Relaxed structures: SiO2

Films of SiO2 with (101) faces were cut to different thicknesses. Each has the bulk's composition, and bare surfaces. The in-plane lattice was held at the bulk's, and all atoms relaxed.

SiO2 (P41212), relaxed in r2SCAN+D4:
{"group": "P4_12_12", "cell": {"a": 4.919, "c": 6.791}, "sites": [["O", "8b", 0.1224, 0.7646, 0.4379], ["Si", "4a", 0.1908, 0.1908, 0]]}

The (101) surface of SiO2 (P41212), 4.1 Å film, relaxed in r2SCAN:
12
Lattice="8.5278 0 0 0 4.9824 0 0 0 16.6953" pbc="T T F"
O 7.736 1.202 7.178
O 3.472 3.78 7.178
Si 0.382 1.058 8.348
Si 6.576 1.434 8.348
O 1.594 2.113 8.298
O 5.858 2.869 8.298
Si 2.312 3.549 8.348
Si 4.646 3.925 8.348
O 5.365 0.378 8.397
O 1.101 4.604 8.397
O 7.75 1.289 9.518
O 3.487 3.694 9.518

The (101) surface of SiO2 (P41212), 4.1 Å film, relaxed in PBEsol:
12
Lattice="8.6341 0 0 0 5.0317 0 0 0 16.6953" pbc="T T F"
O 7.832 1.195 7.17
O 3.515 3.836 7.169
Si 0.384 1.124 8.348
Si 6.661 1.392 8.348
O 1.55 2.237 8.273
O 5.868 2.796 8.273
Si 2.344 3.639 8.348
Si 4.702 3.908 8.348
O 5.494 0.28 8.422
O 1.179 4.753 8.422
O 7.847 1.32 9.526
O 3.531 3.711 9.526

The (101) surface of SiO2 (P41212), 4.1 Å film, relaxed in r2SCAN+D4:
12
Lattice="8.3865 0 0 0 4.9196 0 0 0 16.6953" pbc="T T F"
O 7.606 1.196 7.176
O 3.413 3.723 7.176
Si 0.376 0.967 8.348
Si 6.467 1.493 8.348
O 1.655 1.944 8.31
O 5.848 2.975 8.31
Si 2.274 3.427 8.348
Si 4.569 3.952 8.348
O 5.188 0.515 8.385
O 0.995 4.404 8.385
O 7.623 1.263 9.52
O 3.43 3.656 9.52

The (101) surface of SiO2 (P41212), 4.1 Å film, relaxed in HSE06 (doubtful):
12
Lattice="8.7085 0 0 0 5.0661 0 0 0 16.6953" pbc="T T F"
O 7.907 1.245 7.184
O 3.553 3.821 7.184
Si 0.389 1.267 8.348
Si 6.717 1.266 8.348
O 1.376 2.533 8.323
O 5.73 2.533 8.323
Si 2.363 3.8 8.348
Si 4.744 3.799 8.348
O 1.376 0 8.372
O 5.73 0 8.372
O 7.907 1.288 9.512
O 3.553 3.778 9.512

The (101) surface of SiO2 (P41212), 8.2 Å film, relaxed in r2SCAN:
24
Lattice="8.5278 0 0 0 4.9824 0 0 0 20.7839" pbc="T T F"
O 7.077 1.36 7.749
O 2.817 3.623 7.744
O 4.733 0.449 8.483
O 0.469 4.535 8.474
Si 8.362 1.004 8.665
Si 4.099 3.978 8.668
O 1.086 1.996 8.785
O 5.349 2.987 8.794
Si 5.899 1.469 8.98
Si 1.634 3.513 8.971
O 7.319 1.111 10.004
O 3.048 3.87 10.002
O 5.278 1.379 10.782
O 1.007 3.602 10.78
Si 6.692 1.022 11.813
Si 2.427 3.961 11.804
O 2.977 0.495 11.99
O 7.24 4.487 11.999
Si 4.227 1.487 12.116
Si 8.492 3.496 12.119
O 7.857 2.044 12.31
O 3.593 2.94 12.301
O 5.509 1.132 13.039
O 1.249 3.851 13.035

The (101) surface of SiO2 (P41212), 8.2 Å film, relaxed in PBEsol:
24
Lattice="8.6341 0 0 0 5.0317 0 0 0 20.7839" pbc="T T F"
O 7.141 1.355 7.741
O 2.822 3.678 7.742
O 4.806 0.394 8.481
O 0.488 4.637 8.483
Si 8.448 1.048 8.665
Si 4.131 3.983 8.664
O 1.046 2.074 8.76
O 5.363 2.957 8.757
Si 5.953 1.451 8.976
Si 1.636 3.581 8.978
O 7.397 1.145 10.011
O 3.082 3.887 10.012
O 5.348 1.371 10.772
O 1.032 3.661 10.773
Si 6.794 1.065 11.806
Si 2.477 3.967 11.808
O 3.067 0.441 12.027
O 7.383 4.59 12.024
Si 4.299 1.467 12.12
Si 8.616 3.564 12.119
O 7.942 2.121 12.301
O 3.624 2.91 12.303
O 5.608 1.162 13.042
O 1.289 3.871 13.043

The (101) surface of SiO2 (P41212), 8.2 Å film, relaxed in r2SCAN+D4:
24
Lattice="8.3865 0 0 0 4.9196 0 0 0 20.7839" pbc="T T F"
O 7.01 1.374 7.738
O 2.816 3.544 7.739
O 4.631 0.543 8.456
O 0.437 4.376 8.454
Si 8.258 0.934 8.668
Si 4.065 3.986 8.668
O 1.165 1.867 8.833
O 5.357 3.052 8.83
Si 5.837 1.507 8.968
Si 1.643 3.413 8.97
O 7.206 1.062 9.995
O 3.013 3.86 9.996
O 5.175 1.4 10.788
O 0.982 3.521 10.789
Si 6.545 0.953 11.814
Si 2.351 3.967 11.816
O 2.831 0.592 11.953
O 7.024 4.327 11.951
Si 4.124 1.526 12.116
Si 8.316 3.394 12.116
O 7.751 1.916 12.33
O 3.557 3.002 12.328
O 5.372 1.085 13.045
O 1.178 3.834 13.046

The (101) surface of SiO2 (P41212), 8.2 Å film, relaxed in HSE06:
24
Lattice="8.7085 0 0 0 5.0661 0 0 0 20.7839" pbc="T T F"
O 7.175 1.334 7.752
O 2.819 3.736 7.754
O 4.915 0.262 8.536
O 0.556 4.801 8.539
Si 8.497 1.125 8.667
O 0.943 2.224 8.726
O 5.292 2.839 8.721
Si 4.141 3.942 8.667
Si 5.987 1.398 8.977
Si 1.633 3.669 8.981
O 7.447 1.189 10.001
O 3.093 3.877 10.002
O 5.409 1.344 10.782
O 1.056 3.722 10.783
Si 6.869 1.136 11.802
Si 2.515 3.931 11.807
O 3.211 0.306 12.063
Si 4.361 1.409 12.117
Si 0.005 3.658 12.117
O 7.559 4.757 12.058
O 7.946 2.268 12.245
O 3.588 2.795 12.248
O 5.684 1.203 13.03
O 1.328 3.867 13.032

The (101) surface of SiO2 (P41212), 12.3 Å film, relaxed in r2SCAN:
36
Lattice="8.5278 0 0 0 4.9824 0 0 0 24.8725" pbc="T T F"
O 0.11 2.116 6.751
O 2.389 3.278 7.78
Si 0.784 3.13 7.875
O 0.138 4.603 7.916
Si 8.102 1.121 7.968
O 6.505 1.056 8.108
O 4.071 0.196 8.559
Si 3.448 3.738 8.917
O 4.667 2.696 9.042
Si 5.229 1.188 9.085
O 0.28 2.115 9.097
O 2.614 3.821 10.29
O 5.654 0.798 10.593
Si 2.144 4.249 11.761
O 0.546 4.115 11.878
O 2.571 0.802 12.02
Si 6.126 1.101 12.111
O 7.276 2.227 12.119
Si 7.832 3.592 12.762
O 6.682 4.718 12.754
O 2.858 3.293 12.852
O 4.883 1.624 12.995
Si 3.285 1.758 13.111
O 8.304 3.289 14.279
O 2.815 1.33 14.582
O 0.763 0.205 15.831
Si 0.201 3.679 15.787
O 5.15 4.606 15.775
Si 1.982 1.247 15.955
O 1.359 2.688 16.313
O 7.452 3.547 16.764
Si 5.856 3.612 16.905
Si 4.646 0.639 16.997
O 5.292 2.111 16.957
O 3.041 0.786 17.093
O 5.32 4.608 18.122

The (101) surface of SiO2 (P41212), 12.3 Å film, relaxed in PBEsol:
36
Lattice="8.6341 0 0 0 5.0317 0 0 0 24.8725" pbc="T T F"
O 0.08 2.19 6.734
O 2.38 3.336 7.755
Si 0.762 3.209 7.866
O 0.136 4.703 7.902
Si 8.19 1.179 7.958
O 6.583 1.087 8.096
O 4.173 0.115 8.538
Si 3.471 3.735 8.898
O 4.651 2.64 9.017
Si 5.29 1.159 9.072
O 0.254 2.188 9.094
O 2.634 3.843 10.275
O 5.737 0.797 10.59
Si 2.172 4.247 11.763
O 0.565 4.128 11.876
O 2.609 0.754 12.032
Si 6.202 1.14 12.109
O 7.307 2.32 12.1
O 2.888 3.269 12.84
Si 7.929 3.656 12.764
O 6.825 4.836 12.772
O 4.933 1.612 12.996
Si 3.325 1.731 13.11
O 8.395 3.313 14.283
O 2.863 1.327 14.597
Si 0.207 3.675 15.8
O 5.243 4.704 15.778
O 0.847 0.125 15.855
Si 2.026 1.219 15.975
O 1.324 2.631 16.334
O 7.548 3.603 16.776
Si 5.942 3.695 16.914
Si 4.735 0.693 17.007
O 5.361 2.187 16.97
O 3.118 0.82 17.118
O 5.418 4.706 18.139

The (101) surface of SiO2 (P41212), 12.3 Å film, relaxed in r2SCAN+D4:
36
Lattice="8.3865 0 0 0 4.9196 0 0 0 24.8725" pbc="T T F"
O 0.172 1.989 6.752
O 2.42 3.207 7.787
Si 0.827 3.001 7.882
O 0.116 4.435 7.931
Si 7.991 1.023 7.973
O 6.395 1.021 8.101
O 3.932 0.314 8.576
Si 3.418 3.751 8.939
Si 5.151 1.234 9.097
O 0.336 1.988 9.106
O 4.696 2.78 9.079
O 2.57 3.791 10.303
O 5.55 0.79 10.595
Si 2.104 4.271 11.759
O 0.508 4.136 11.874
O 2.528 0.891 11.987
Si 6.029 1.068 12.112
O 7.241 2.126 12.119
Si 7.697 3.528 12.761
O 6.485 4.586 12.753
O 2.811 3.351 12.886
O 4.832 1.676 12.998
Si 3.236 1.811 13.113
O 8.177 3.25 14.278
O 2.77 1.332 14.569
O 0.644 0.32 15.793
Si 0.189 3.694 15.775
O 5.004 4.448 15.767
Si 1.921 1.291 15.934
O 1.408 2.774 16.297
O 7.331 3.481 16.772
O 5.224 1.975 16.941
Si 5.736 3.483 16.9
Si 4.513 0.541 16.991
O 2.92 0.747 17.085
O 5.167 4.449 18.121

The (101) surface of SiO2 (P41212), 12.3 Å film, relaxed in HSE06:
36
Lattice="8.7085 0 0 0 5.0661 0 0 0 24.8725" pbc="T T F"
O 0.053 2.271 6.765
O 2.347 3.428 7.773
Si 0.736 3.301 7.878
O 0.121 4.8 7.917
Si 8.254 1.247 7.975
O 6.656 1.158 8.136
O 4.344 5.031 8.548
Si 3.492 3.71 8.891
O 4.545 2.506 8.993
Si 5.341 1.116 9.076
O 0.244 2.265 9.091
O 2.683 3.894 10.267
O 5.802 0.833 10.599
Si 2.199 4.208 11.76
O 0.602 4.049 11.874
O 2.606 0.665 12.098
Si 6.251 1.186 12.114
O 7.234 2.46 12.12
O 2.939 3.198 12.775
Si 8.002 3.72 12.759
O 7.019 4.993 12.752
O 4.943 1.516 12.998
Si 3.346 1.675 13.112
O 8.451 3.366 14.273
O 2.861 1.361 14.606
Si 0.204 3.649 15.796
O 5.301 4.798 15.782
O 1 5.039 15.88
Si 2.052 1.177 15.982
O 1.201 2.498 16.325
O 7.597 3.691 16.736
Si 5.999 3.78 16.897
Si 4.809 0.768 16.995
O 5.424 2.267 16.956
O 3.198 0.895 17.099
O 5.492 4.804 18.107
